Relaxed structures: Cd3HgO4

In Cd3HgO4, every Hg atom was replaced by Ca or Sr. Each began in the structure of Cd3HgO4, and the atoms and the lattice relaxed within its symmetry.

Cd3HgO4 (Pm-3m), relaxed in optB86b-vdW (VASP):
{"group": "Pm-3m", "cell": {"a": 4.778}, "sites": [["Cd", "3c", 0, 0.5, 0.5], ["Hg", "1a", 0, 0, 0], ["O", "1b", 0.5, 0.5, 0.5], ["O", "3d", 0, 0, 0.5]]}

Cd3HgO4 (Pm-3m), relaxed in r2SCAN+SOC (our DFT code):
{"group": "Pm-3m", "cell": {"a": 4.745}, "sites": [["Cd", "3c", 0, 0.5, 0.5], ["Hg", "1a", 0, 0, 0], ["O", "1b", 0.5, 0.5, 0.5], ["O", "3d", 0, 0, 0.5]]}

CaCd3O4 (Pm-3m), relaxed in r2SCAN (our DFT code):
{"group": "Pm-3m", "cell": {"a": 4.724}, "sites": [["Ca", "1a", 0, 0, 0], ["Cd", "3c", 0, 0.5, 0.5], ["O", "1b", 0.5, 0.5, 0.5], ["O", "3d", 0, 0, 0.5]]}

CaCd3O4 (Pm-3m), relaxed in PBEsol (our DFT code):
{"group": "Pm-3m", "cell": {"a": 4.706}, "sites": [["Ca", "1a", 0, 0, 0], ["Cd", "3c", 0, 0.5, 0.5], ["O", "1b", 0.5, 0.5, 0.5], ["O", "3d", 0, 0, 0.5]]}

CaCd3O4 (Pm-3m), relaxed in optB86b-vdW (VASP):
{"group": "Pm-3m", "cell": {"a": 4.748}, "sites": [["Ca", "1a", 0, 0, 0], ["Cd", "3c", 0, 0.5, 0.5], ["O", "1b", 0.5, 0.5, 0.5], ["O", "3d", 0, 0, 0.5]]}

CaCd3O4 (Pm-3m), relaxed in r2SCAN+SOC (our DFT code):
{"group": "Pm-3m", "cell": {"a": 4.723}, "sites": [["Ca", "1a", 0, 0, 0], ["Cd", "3c", 0, 0.5, 0.5], ["O", "1b", 0.5, 0.5, 0.5], ["O", "3d", 0, 0, 0.5]]}

CaCd3O4 (Pm-3m), relaxed in HSE06 (our DFT code):
{"group": "Pm-3m", "cell": {"a": 4.724}, "sites": [["Ca", "1a", 0, 0, 0], ["Cd", "3c", 0, 0.5, 0.5], ["O", "1b", 0.5, 0.5, 0.5], ["O", "3d", 0, 0, 0.5]]}

CaCd3O4 (Pm-3m), relaxed in LDA (SIESTA):
{"group": "Pm-3m", "cell": {"a": 4.663}, "sites": [["Ca", "1a", 0, 0, 0], ["Cd", "3c", 0, 0.5, 0.5], ["O", "1b", 0.5, 0.5, 0.5], ["O", "3d", 0, 0, 0.5]]}

SrCd3O4 (Pm-3m), relaxed in r2SCAN (our DFT code):
{"group": "Pm-3m", "cell": {"a": 4.822}, "sites": [["Cd", "3c", 0, 0.5, 0.5], ["O", "1b", 0.5, 0.5, 0.5], ["O", "3d", 0, 0, 0.5], ["Sr", "1a", 0, 0, 0]]}

SrCd3O4 (Pm-3m), relaxed in PBEsol (our DFT code):
{"group": "Pm-3m", "cell": {"a": 4.801}, "sites": [["Cd", "3c", 0, 0.5, 0.5], ["O", "1b", 0.5, 0.5, 0.5], ["O", "3d", 0, 0, 0.5], ["Sr", "1a", 0, 0, 0]]}

SrCd3O4 (Pm-3m), relaxed in optB86b-vdW (VASP):
{"group": "Pm-3m", "cell": {"a": 4.847}, "sites": [["Cd", "3c", 0, 0.5, 0.5], ["O", "1b", 0.5, 0.5, 0.5], ["O", "3d", 0, 0, 0.5], ["Sr", "1a", 0, 0, 0]]}

SrCd3O4 (Pm-3m), relaxed in LDA (SIESTA):
{"group": "Pm-3m", "cell": {"a": 4.759}, "sites": [["Cd", "3c", 0, 0.5, 0.5], ["O", "1b", 0.5, 0.5, 0.5], ["O", "3d", 0, 0, 0.5], ["Sr", "1a", 0, 0, 0]]}

SrCd3O4 (Pm-3m), held on the lattice of Cd3HgO4, relaxed in r2SCAN (our DFT code):
{"group": "Pm-3m", "cell": {"a": 4.748}, "sites": [["Cd", "3c", 0, 0.5, 0.5], ["O", "1b", 0.5, 0.5, 0.5], ["O", "3d", 0, 0, 0.5], ["Sr", "1a", 0, 0, 0]]}

SrCd3O4 (Pm-3m), held on the lattice of Cd3HgO4, relaxed in PBEsol (our DFT code):
{"group": "Pm-3m", "cell": {"a": 4.729}, "sites": [["Cd", "3c", 0, 0.5, 0.5], ["O", "1b", 0.5, 0.5, 0.5], ["O", "3d", 0, 0, 0.5], ["Sr", "1a", 0, 0, 0]]}

SrCd3O4 (Pm-3m), held on the lattice of Cd3HgO4, relaxed in optB86b-vdW (VASP):
{"group": "Pm-3m", "cell": {"a": 4.778}, "sites": [["Cd", "3c", 0, 0.5, 0.5], ["O", "1b", 0.5, 0.5, 0.5], ["O", "3d", 0, 0, 0.5], ["Sr", "1a", 0, 0, 0]]}

SrCd3O4 (Pm-3m), held on the lattice of Cd3HgO4, relaxed in r2SCAN+SOC (our DFT code):
{"group": "Pm-3m", "cell": {"a": 4.745}, "sites": [["Cd", "3c", 0, 0.5, 0.5], ["O", "1b", 0.5, 0.5, 0.5], ["O", "3d", 0, 0, 0.5], ["Sr", "1a", 0, 0, 0]]}

SrCd3O4 (Pm-3m), held on the lattice of Cd3HgO4, relaxed in HSE06 (our DFT code):
{"group": "Pm-3m", "cell": {"a": 4.745}, "sites": [["Cd", "3c", 0, 0.5, 0.5], ["O", "1b", 0.5, 0.5, 0.5], ["O", "3d", 0, 0, 0.5], ["Sr", "1a", 0, 0, 0]]}

SrCd3O4 (Pm-3m), held on the lattice of Cd3HgO4, relaxed in LDA (SIESTA):
{"group": "Pm-3m", "cell": {"a": 4.685}, "sites": [["Cd", "3c", 0, 0.5, 0.5], ["O", "1b", 0.5, 0.5, 0.5], ["O", "3d", 0, 0, 0.5], ["Sr", "1a", 0, 0, 0]]}
